Relaxed structures: MnNiGe

One point defect at a time was put into MnNiGe: Mn vacancy; Ge-on-Mn antisite; Ni vacancy. The perfect cell has 24 atoms. Its lattice was held, and the atoms relaxed.

MnNiGe (Pnma), spin-polarized, relaxed in r2SCAN:
{"group": "Pnma", "cell": {"a": 6.112, "b": 3.662, "c": 7.053}, "sites": [["Ge", "4c", 0.2405, 0.75, 0.3736], ["Mn", "4c", 0.0308, 0.25, 0.1778], ["Ni", "4c", 0.1419, 0.25, 0.5603]]}

A neutral Mn vacancy in MnNiGe (Pnma), 24-atom cell, spin-polarized, relaxed in r2SCAN:
23
Lattice="-6.1115 3.6625 0 6.1115 3.6625 0 0 -3.6625 -7.053" pbc="T T T"
Ni -2.138 0.916 -6.596
Ni 3.94 0.916 -6.621
Ge 1.602 0.916 -6.189
Ge -4.532 0.916 -6.131
Mn -0.229 -0.867 -5.812
Mn -0.229 2.698 -5.812
Mn 2.877 2.723 -4.789
Mn -3.234 2.771 -4.789
Ge 4.662 0.916 -4.423
Ge -1.505 0.916 -4.26
Ni 0.866 0.916 -3.956
Ni 0.909 4.578 -3.942
Ni -0.803 -0.957 -3.109
Ni -0.803 2.788 -3.109
Ge -4.569 2.708 -2.627
Ge 1.543 2.786 -2.627
Mn 3.251 0.916 -2.285
Mn 0.158 0.916 -1.304
Mn 0.156 4.578 -1.265
Ge -1.689 2.701 -0.961
Ge 4.423 2.792 -0.961
Ni 2.148 2.696 -0.404
Ni -3.963 2.798 -0.404

A neutral Mn vacancy in MnNiGe (Pnma), 24-atom cell, spin-polarized, relaxed in PBEsol:
23
Lattice="-5.8689 3.6289 0 5.8689 3.6289 0 0 -3.6289 -7.0004" pbc="T T T"
Ni -2.072 0.907 -6.573
Ni 3.782 0.907 -6.59
Ge -4.418 0.907 -6.09
Ge 1.47 0.907 -6.122
Mn -0.239 -0.873 -5.746
Mn -0.239 2.688 -5.746
Mn -3.136 2.741 -4.781
Mn 2.733 2.702 -4.781
Ge 4.416 0.907 -4.394
Ge -1.547 0.907 -4.264
Ni 0.815 0.907 -3.897
Ni 0.876 4.536 -3.899
Ni -0.789 -0.939 -3.1
Ni -0.789 2.753 -3.1
Ge -4.323 2.683 -2.616
Ge 1.546 2.761 -2.616
Mn 3.147 0.907 -2.25
Mn 0.214 0.907 -1.29
Mn 0.186 4.536 -1.268
Ge -1.52 2.694 -0.926
Ge 4.349 2.749 -0.926
Ni 2.067 2.686 -0.392
Ni -3.802 2.757 -0.392

A neutral Ge-on-Mn antisite in MnNiGe (Pnma), 24-atom cell, spin-polarized, relaxed in r2SCAN:
24
Lattice="-6.1115 3.6625 0 6.1115 3.6625 0 0 -3.6625 -7.053" pbc="T T T"
Ni 3.948 0.916 -6.701
Ni -2.199 0.916 -6.529
Ge 1.587 0.916 -6.205
Ge -4.534 0.916 -6.149
Mn -0.172 -0.91 -5.782
Mn -0.172 2.742 -5.782
Mn 2.858 2.696 -4.823
Mn -3.253 2.798 -4.823
Ge 4.635 0.916 -4.46
Ge -1.482 0.916 -4.318
Ni 0.823 0.916 -4.011
Ni 0.898 4.578 -3.947
Ni -0.85 -0.982 -3.117
Ni -0.85 2.813 -3.117
Ge 1.442 2.674 -2.665
Ge -4.669 2.819 -2.665
Mn 3.26 0.916 -2.294
Ge -2.984 0.916 -2.095
Mn 0.217 4.578 -1.284
Mn 0.169 0.916 -1.238
Ge 4.569 2.662 -0.864
Ge -1.543 2.832 -0.864
Ni 2.207 2.712 -0.451
Ni -3.904 2.782 -0.451

A neutral Ge-on-Mn antisite in MnNiGe (Pnma), 24-atom cell, spin-polarized, relaxed in PBEsol:
24
Lattice="-5.8689 3.6289 0 5.8689 3.6289 0 0 -3.6289 -7.0004" pbc="T T T"
Ni -2.144 0.907 -6.594
Ni 3.797 0.907 -6.618
Ge 1.475 0.907 -6.163
Ge -4.401 0.907 -6.05
Mn -0.183 -0.929 -5.724
Mn -0.183 2.743 -5.724
Mn 2.719 2.66 -4.788
Mn -3.15 2.783 -4.788
Ge -1.448 0.907 -4.47
Ge 4.425 0.907 -4.386
Ni 0.796 0.907 -3.979
Ni 0.868 4.536 -3.846
Ni -0.889 -0.89 -3.088
Ni -0.889 2.704 -3.088
Ge 1.406 2.632 -2.628
Ge -4.463 2.811 -2.628
Mn 3.134 0.907 -2.253
Ge -2.711 0.907 -2.186
Mn 0.233 4.536 -1.287
Mn 0.217 0.907 -1.2
Ge 4.46 2.654 -0.836
Ge -1.408 2.79 -0.836
Ni 2.104 2.677 -0.422
Ni -3.765 2.766 -0.422

A neutral Ni vacancy in MnNiGe (Pnma), 24-atom cell, spin-polarized, relaxed in r2SCAN:
23
Lattice="-6.1115 3.6625 0 6.1115 3.6625 0 0 -3.6625 -7.053" pbc="T T T"
Ni 3.941 0.916 -6.618
Ge -4.392 0.916 -6.212
Ge 1.558 0.916 -6.168
Mn -0.147 -0.975 -5.774
Mn -0.147 2.806 -5.774
Mn 2.887 2.733 -4.801
Mn -3.224 2.761 -4.801
Ge -1.477 0.916 -4.514
Ge 4.66 0.916 -4.384
Ni 0.852 0.916 -3.957
Ni 0.901 4.578 -3.987
Ni -0.903 -0.885 -3.074
Ni -0.903 2.716 -3.074
Ge -4.652 2.744 -2.658
Ge 1.459 2.75 -2.658
Mn -2.828 0.916 -2.248
Mn 3.236 0.916 -2.236
Mn 0.135 0.916 -1.275
Mn 0.154 4.578 -1.287
Ge 4.484 2.65 -0.803
Ge -1.627 2.843 -0.803
Ni -3.947 2.715 -0.443
Ni 2.164 2.779 -0.443

A neutral Ni vacancy in MnNiGe (Pnma), 24-atom cell, spin-polarized, relaxed in PBEsol:
23
Lattice="-5.8689 3.6289 0 5.8689 3.6289 0 0 -3.6289 -7.0004" pbc="T T T"
Ni 3.792 0.907 -6.603
Ge -4.203 0.907 -6.125
Ge 1.448 0.907 -6.117
Mn -0.15 -0.984 -5.727
Mn -0.15 2.798 -5.727
Mn 2.741 2.692 -4.755
Mn -3.128 2.752 -4.755
Ge -1.491 0.907 -4.587
Ge 4.426 0.907 -4.363
Ni 0.793 0.907 -3.916
Ni 0.859 4.536 -3.922
Ni -0.884 -0.856 -3.069
Ni -0.884 2.671 -3.069
Ge -4.424 2.728 -2.629
Ge 1.445 2.715 -2.629
Mn -2.683 0.907 -2.241
Mn 3.133 0.907 -2.24
Mn 0.179 4.536 -1.289
Mn 0.178 0.907 -1.226
Ge 4.351 2.596 -0.787
Ge -1.517 2.848 -0.787
Ni -3.802 2.696 -0.423
Ni 2.067 2.747 -0.423
